Relaxed structures: SrMg2Rh

One point defect at a time was put into SrMg2Rh: Rh-on-Mg antisite (site 2 of 2); Rh vacancy; Mg-on-Rh antisite. The perfect cell has 32 atoms. Its lattice was held, and the atoms relaxed.

SrMg2Rh (R3m), relaxed in PBEsol:
{"group": "R3m", "cell": {"a": 4.589, "c": 16.533}, "sites": [["Mg", "3a", 0, 0, 0.5296], ["Mg", "3a", 0, 0, 0.8021], ["Rh", "3a", 0, 0, 0.1888], ["Sr", "3a", 0, 0, 0.0003]]}

A neutral Rh-on-Mg antisite (site 2 of 2) in SrMg2Rh (R3m), 32-atom cell, relaxed in r2SCAN:
{"group": "R3m", "cell": {"a": 9.229, "c": 33.791}, "sites": [["Mg", "3a", 0, 0, 0.4045], ["Mg", "3a", 0, 0, 0.7599], ["Mg", "3a", 0, 0, 0.9057], ["Mg", "9b", 0.0003, 0.5002, 0.7658], ["Mg", "9b", 0.0043, 0.5022, 0.2604], ["Mg", "9b", 0.0348, 0.5174, 0.9028], ["Mg", "9b", 0.1684, 0.3368, 0.7347], ["Rh", "3a", 0, 0, 0.0922], ["Rh", "3a", 0, 0, 0.2747], ["Rh", "3a", 0, 0, 0.5922], ["Rh", "9b", 0.1673, 0.3346, 0.427], ["Rh", "9b", 0.1677, 0.3355, 0.9281], ["Sr", "3a", 0, 0, 0.5039], ["Sr", "3a", 0, 0, 0.9981], ["Sr", "9b", 0.0111, 0.5056, 0.4996], ["Sr", "9b", 0.0165, 0.5083, 0.9988]]}

A neutral Rh-on-Mg antisite (site 2 of 2) in SrMg2Rh (R3m), 32-atom cell, relaxed in PBEsol:
{"group": "R3m", "cell": {"a": 9.178, "c": 33.065}, "sites": [["Mg", "3a", 0, 0, 0.0969], ["Mg", "3a", 0, 0, 0.5953], ["Mg", "3a", 0, 0, 0.7412], ["Mg", "9b", 0.0001, 0.5, 0.7327], ["Mg", "9b", 0.0054, 0.5027, 0.0999], ["Mg", "9b", 0.1691, 0.3382, 0.5725], ["Mg", "9b", 0.1855, 0.371, 0.9321], ["Rh", "3a", 0, 0, 0.2238], ["Rh", "3a", 0, 0, 0.4068], ["Rh", "3a", 0, 0, 0.9068], ["Rh", "9b", 0.0017, 0.5008, 0.4056], ["Rh", "9b", 0.0021, 0.5011, 0.9043], ["Sr", "3a", 0, 0, 0.5021], ["Sr", "3a", 0, 0, 0.996], ["Sr", "9b", 0.1744, 0.3488, 0.3342], ["Sr", "9b", 0.1747, 0.3493, 0.8347]]}

A neutral Rh vacancy in SrMg2Rh (R3m), 32-atom cell, relaxed in r2SCAN:
{"group": "R3m", "cell": {"a": 9.229, "c": 33.791}, "sites": [["Mg", "3a", 0, 0, 0.256], ["Mg", "3a", 0, 0, 0.4044], ["Mg", "3a", 0, 0, 0.7836], ["Mg", "3a", 0, 0, 0.9008], ["Mg", "9b", 0.0142, 0.5071, 0.7586], ["Mg", "9b", 0.0572, 0.5286, 0.3998], ["Mg", "9b", 0.1678, 0.3357, 0.5998], ["Mg", "9b", 0.1716, 0.3433, 0.2354], ["Rh", "3a", 0, 0, 0.5939], ["Rh", "9b", 0.0032, 0.5016, 0.0944], ["Rh", "9b", 0.1676, 0.3351, 0.9279], ["Sr", "3a", 0, 0, 0.0013], ["Sr", "3a", 0, 0, 0.4987], ["Sr", "9b", 0.0202, 0.5101, 0.9983], ["Sr", "9b", 0.1702, 0.3404, 0.836]]}

A neutral Rh vacancy in SrMg2Rh (R3m), 32-atom cell, relaxed in PBEsol:
{"group": "R3m", "cell": {"a": 9.178, "c": 33.065}, "sites": [["Mg", "3a", 0, 0, 0.1004], ["Mg", "3a", 0, 0, 0.2149], ["Mg", "3a", 0, 0, 0.5959], ["Mg", "3a", 0, 0, 0.745], ["Mg", "9b", 0.0025, 0.5012, 0.732], ["Mg", "9b", 0.012, 0.506, 0.099], ["Mg", "9b", 0.1752, 0.3504, 0.5749], ["Mg", "9b", 0.1975, 0.395, 0.9353], ["Rh", "3a", 0, 0, 0.4044], ["Rh", "9b", 0.0021, 0.501, 0.4049], ["Rh", "9b", 0.1683, 0.3365, 0.2377], ["Sr", "3a", 0, 0, 0.5013], ["Sr", "3a", 0, 0, 0.9986], ["Sr", "9b", 0.0088, 0.5044, 0.4978], ["Sr", "9b", 0.1795, 0.359, 0.3354]]}

A neutral Mg-on-Rh antisite in SrMg2Rh (R3m), 32-atom cell, relaxed in r2SCAN:
{"group": "R3m", "cell": {"a": 9.229, "c": 33.791}, "sites": [["Mg", "3a", 0, 0, 0.1073], ["Mg", "3a", 0, 0, 0.2635], ["Mg", "3a", 0, 0, 0.3987], ["Mg", "3a", 0, 0, 0.7678], ["Mg", "3a", 0, 0, 0.9041], ["Mg", "9b", 0.0017, 0.5009, 0.9011], ["Mg", "9b", 0.0021, 0.5011, 0.2633], ["Mg", "9b", 0.016, 0.508, 0.4017], ["Mg", "9b", 0.175, 0.35, 0.0964], ["Rh", "3a", 0, 0, 0.5913], ["Rh", "9b", 0.001, 0.5005, 0.595], ["Rh", "9b", 0.168, 0.336, 0.4252], ["Sr", "3a", 0, 0, 0.4994], ["Sr", "3a", 0, 0, 0.9991], ["Sr", "9b", 0.016, 0.508, 0.5025], ["Sr", "9b", 0.1667, 0.3334, 0.3322]]}

A neutral Mg-on-Rh antisite in SrMg2Rh (R3m), 32-atom cell, relaxed in PBEsol:
{"group": "R3m", "cell": {"a": 9.178, "c": 33.065}, "sites": [["Mg", "3a", 0, 0, 0.096], ["Mg", "3a", 0, 0, 0.235], ["Mg", "3a", 0, 0, 0.6029], ["Mg", "3a", 0, 0, 0.734], ["Mg", "3a", 0, 0, 0.8886], ["Mg", "9b", 0.017, 0.5085, 0.2354], ["Mg", "9b", 0.1683, 0.3365, 0.0699], ["Mg", "9b", 0.1696, 0.3393, 0.4341], ["Mg", "9b", 0.1723, 0.3446, 0.9328], ["Rh", "3a", 0, 0, 0.4082], ["Rh", "9b", 0.0035, 0.5017, 0.9076], ["Rh", "9b", 0.1674, 0.3348, 0.7375], ["Sr", "3a", 0, 0, 0.0009], ["Sr", "3a", 0, 0, 0.5003], ["Sr", "9b", 0.003, 0.5015, 0.0014], ["Sr", "9b", 0.1787, 0.3573, 0.8315]]}
